MgCdCu3Ga (P63mc)

MgCdCu3Ga was built from Mg2Cu3Ga (P63/mmc) by replacing 50% of the Mg by Cd in an ordered pattern.

How was it computed?
The geometry is from r2SCAN (our DFT code, 500 eV cutoff) under symmetry constraints. Values from the machine-learned potential SevenNet-l3i5 follow a separate relaxation.

Computing times, on virtual CPUs of a shared AMD EPYC server
Method | k-points | One run
r2SCAN (our DFT code) | 8×8×5 | 1.8 min on 1 CPU
r2SCAN (GPAW) | 8×8×5 | not given
mBEEF (VASP) | 8×8×5 | not given
r2SCAN+D4 (our DFT code) | 8×8×5 | 2.9 min on 2 CPUs
HSE06 (our DFT code) | 8×8×5 | 2.4 min on 12 CPUs
SevenNet-l3i5 | n/a | under 1 s on 1 CPU
One run is the wall time to compute the 12-atom cell from scratch, at fixed geometry with those k-points, plus any analysis of its bands, orbitals and charges, which differs between methods.

The density of states is a broadened average over interpolated bands, and can be 20% or more from the value at the Fermi level itself.

Where are the atoms?
data_MgCdCu3Ga
_symmetry_space_group_name_H-M 'P63mc'
_symmetry_Int_Tables_number 186
_cell_length_a 5.069
_cell_length_b 5.069
_cell_length_c 7.862
_cell_angle_alpha 90
_cell_angle_beta 90
_cell_angle_gamma 120
loop_
_atom_site_label
_atom_site_fract_x
_atom_site_fract_y
_atom_site_fract_z
Cd1 0.3333 0.6667 0.0629
Mg1 0.3333 0.6667 0.4357
Cu1 0.3418 0.1709 0.2502
Ga1 0 0 0.0009

What does the calculation predict?
Property | r2SCAN | SevenNet-l3i5
Formation energy (eV/atom) | −0.174 | −0.155
Volume per atom (Å³) | 14.58 | 15.07
Bulk modulus (GPa) | n/a | 97
Density of states within 0.4 eV of E_F (states/eV per atom) | 0.19 | n/a

It has no band gap in r2SCAN. It has none in HSE06 either.

What is known of its stability?
At 0 K, SevenNet-l3i5 finds no imaginary vibration in a supercell of 48 atoms. Its r2SCAN energy of mixing from Mg2Cu3Ga and Cd2Cu3Ga in the P63/mmc structure is −17 meV/atom.